Tetragonal GdTlMo2O8 from first principles

The starting structure is that of PrTlMo2O8 (P4/nnc), with Pr replaced by Gd.

Method
VASP relaxed the atoms and the lattice in PBE+U, with PBE PAW potentials (O, Mo_pv, Gd, Tl_d), a 520 eV cutoff, Gaussian smearing of 0.05 eV, U = 4.38 eV on Mo d, U = 6 eV on Gd f and 4×4×3 k-points along the computed cell's own vectors. The spins are collinear and spin–orbit coupling is left out, so no moment has an orbital part. An atom's moment is the part within a sphere round it, so the atoms' moments needn't add up to the cell's. In a test, a search of spin orders like the one below ended with antiparallel spins for three in four known antiferromagnets, and with parallel ones for seven in eight ferromagnets.

Computing times, on virtual CPUs of a shared Intel Xeon server
Method | k-points | Work | Runs | Total CPU time
PBE+U (VASP) | 4×4×3 | 1 cell of 24 atoms, relaxed | 3 | 2.3 h
A total includes any relaxation, mostly from another method's geometry, and further runs for band edges, spin states, other properties or references, whose cells and meshes can differ.

The PBE+U formation energy is against the pure elements, each relaxed by the same method but with no U on Mo. It includes the fitted corrections of Wang et al. (2021) that the Materials Project uses: −0.687 eV for each O and −3.202 eV for each Mo. In a test on known compounds, such values lay typically 0.05 eV per atom from measured enthalpies, and over 0.18 in one case of ten. It doesn't show whether the crystal is stable against other compounds.

Structure
The crystal is tetragonal, P4/nnc (No. 126, origin choice 1), with a = 6.348 Å, c = 9.536 Å. These and the sites are of the conventional cell, and the computed one has 24 atoms.

Element | Site | Position | Spin moment in PBE+U (μB)
O | 16k | 0.3018, 0.1066, 0.1390 | 0.00
Mo | 4d | 0, 1/2, 1/4 | 0.00
Gd | 2a | 0, 0, 0 | 6.84
Tl | 2b | 0, 0, 1/2 | 0.00

Results
Net spin moment of the 24-atom cell: PBE+U gives 14.00 μB
Formation energy: PBE+U gives −2.413 eV/atom
Volume: PBE+U gives 16.01 Å³ per atom

In PBE+U the state given has parallel spins, and a gap at the computed k-points. Its spins started with sizes of 1 μB on Mo and 7 μB on Gd. The crystal was first relaxed from a start with parallel spins, and one other pattern of signs was then tried at that geometry. The first state is the one given. The other had antiparallel spins that cancel, and lay within 1 meV per atom of Gd of it, above or below. So small a difference leaves the true order open. The relaxation kept the symmetry of the atoms and their starting spins. Any distortions of under 0.02 Å were then averaged out.